Relaxed structures: RhCuAl2

In RhCuAl2, every Rh atom was replaced by Co or Ag. Each began in the structure of RhCuAl2, and the atoms and the lattice relaxed within its symmetry.

RhCuAl2 (Fm-3m), relaxed in PBEsol (VASP):
{"group": "Fm-3m", "cell": {"a": 5.942}, "sites": [["Al", "8c", 0.25, 0.25, 0.25], ["Cu", "4a", 0, 0, 0], ["Rh", "4b", 0, 0, 0.5]]}

CoCuAl2 (Fm-3m), relaxed in LDA (Quantum ESPRESSO):
{"group": "Fm-3m", "cell": {"a": 5.712}, "sites": [["Al", "8c", 0.25, 0.25, 0.25], ["Co", "4b", 0, 0, 0.5], ["Cu", "4a", 0, 0, 0]]}

AgCuAl2 (Fm-3m), unstable to distortion according to a learned potential, relaxed in LDA (Quantum ESPRESSO):
{"group": "Fm-3m", "cell": {"a": 6.089}, "sites": [["Ag", "4b", 0, 0, 0.5], ["Al", "8c", 0.25, 0.25, 0.25], ["Cu", "4a", 0, 0, 0]]}

AgCuAl2 (Fm-3m), held on the lattice of RhCuAl2, relaxed in PBEsol (VASP):
{"group": "Fm-3m", "cell": {"a": 5.942}, "sites": [["Ag", "4b", 0, 0, 0.5], ["Al", "8c", 0.25, 0.25, 0.25], ["Cu", "4a", 0, 0, 0]]}

AgCuAl2 (Fm-3m), held on the lattice of RhCuAl2, relaxed in LDA (Quantum ESPRESSO):
{"group": "Fm-3m", "cell": {"a": 5.887}, "sites": [["Ag", "4b", 0, 0, 0.5], ["Al", "8c", 0.25, 0.25, 0.25], ["Cu", "4a", 0, 0, 0]]}
